Relaxed structures: InB5Al2N8

One point defect at a time was put into InB5Al2N8: In-on-Al antisite; Al-on-B antisite (4-fold site). The perfect cell has 32 atoms. Its lattice was held, and the atoms relaxed.

InB5Al2N8 (I-4m2), relaxed in r2SCAN (VASP):
{"group": "I-4m2", "cell": {"a": 5.625, "c": 8.265}, "sites": [["Al", "4e", 0, 0, 0.2505], ["B", "2d", 0, 0.5, 0.75], ["B", "8g", 0.2373, 0.2373, 0.5], ["In", "2c", 0, 0.5, 0.25], ["N", "8i", 0, 0.233, 0.4057], ["N", "8i", 0, 0.268, 0.8798]]}

A neutral In-on-Al antisite in InB5Al2N8 (I-4m2), 32-atom cell, relaxed in r2SCAN (VASP):
32
Lattice="-5.6248 0 0 0 -5.6248 0 0 0 8.2649" pbc="T T T"
B -4.15 -4.127 0.03
B -1.475 -4.127 0.03
B -4.15 -1.498 0.03
B -1.475 -1.498 0.03
N -4.102 -2.812 0.811
N -1.522 -2.812 0.811
N -4.116 0 0.998
N -1.509 0 0.998
B -2.812 0 2.041
Al -2.812 -2.812 2.067
In 0 -2.812 2.063
Al 0 0 2.068
N -2.812 -4.307 3.1
N -2.812 -1.318 3.1
N 0 -4.311 3.341
N 0 -1.314 3.341
B -4.26 -4.295 4.081
B -1.365 -4.295 4.081
B -4.26 -1.33 4.081
B -1.365 -1.33 4.081
N -4.197 0 4.78
N -1.427 0 4.78
N -4.317 -2.812 5.143
N -1.308 -2.812 5.143
Al -2.812 -2.812 6.205
In -2.812 0 6.204
In 0 0 6.209
B 0 -2.812 6.268
N 0 -4.016 7.403
N 0 -1.609 7.403
N -2.812 -4.12 7.493
N -2.812 -1.504 7.493

A neutral In-on-Al antisite in InB5Al2N8 (I-4m2), 32-atom cell, relaxed in PBEsol (VASP):
32
Lattice="-5.6064 0 0 0 -5.6064 0 0 0 8.2644" pbc="T T T"
B -4.143 -4.125 0.03
B -1.463 -4.125 0.03
B -4.143 -1.482 0.03
B -1.463 -1.482 0.03
N -4.093 -2.803 0.803
N -1.513 -2.803 0.803
N -4.1 0 0.99
N -1.507 0 0.99
B -2.803 0 2.045
Al -2.803 -2.803 2.065
In 0 -2.803 2.062
Al 0 0 2.072
N -2.803 -4.297 3.107
N -2.803 -1.31 3.107
N 0 -4.292 3.35
N 0 -1.314 3.35
B -4.241 -4.268 4.085
B -1.366 -4.268 4.085
B -4.241 -1.338 4.085
B -1.366 -1.338 4.085
N -4.183 0 4.778
N -1.424 0 4.778
N -4.306 -2.803 5.131
N -1.301 -2.803 5.131
Al -2.803 -2.803 6.206
In -2.803 0 6.204
In 0 0 6.205
B 0 -2.803 6.263
N 0 -4.003 7.403
N 0 -1.603 7.403
N -2.803 -4.111 7.499
N -2.803 -1.495 7.499

A neutral Al-on-B antisite (4-fold site) in InB5Al2N8 (I-4m2), 32-atom cell, relaxed in r2SCAN (VASP):
{"group": "P-4m2", "cell": {"a": 5.625, "c": 8.265}, "sites": [["Al", "1a", 0, 0, 0], ["Al", "2g", 0, 0.5, 0.002], ["Al", "2g", 0, 0.5, 0.4998], ["B", "1c", 0.5, 0.5, 0.5], ["B", "8l", 0.2435, 0.2623, 0.7446], ["In", "1b", 0.5, 0.5, 0], ["In", "1d", 0, 0, 0.5], ["N", "4j", 0, 0.2524, 0.1479], ["N", "4j", 0, 0.2683, 0.6539], ["N", "4k", 0.233, 0.5, 0.8441], ["N", "4k", 0.2723, 0.5, 0.3735]]}

A neutral Al-on-B antisite (4-fold site) in InB5Al2N8 (I-4m2), 32-atom cell, relaxed in PBEsol (VASP):
{"group": "P-4m2", "cell": {"a": 5.606, "c": 8.264}, "sites": [["Al", "1a", 0, 0, 0], ["Al", "2g", 0, 0.5, 0.0017], ["Al", "2g", 0, 0.5, 0.4998], ["B", "1c", 0.5, 0.5, 0.5], ["B", "8l", 0.245, 0.261, 0.7443], ["In", "1b", 0.5, 0.5, 0], ["In", "1d", 0, 0, 0.5], ["N", "4j", 0, 0.253, 0.1499], ["N", "4j", 0, 0.2677, 0.6547], ["N", "4k", 0.2336, 0.5, 0.8431], ["N", "4k", 0.2733, 0.5, 0.3729]]}
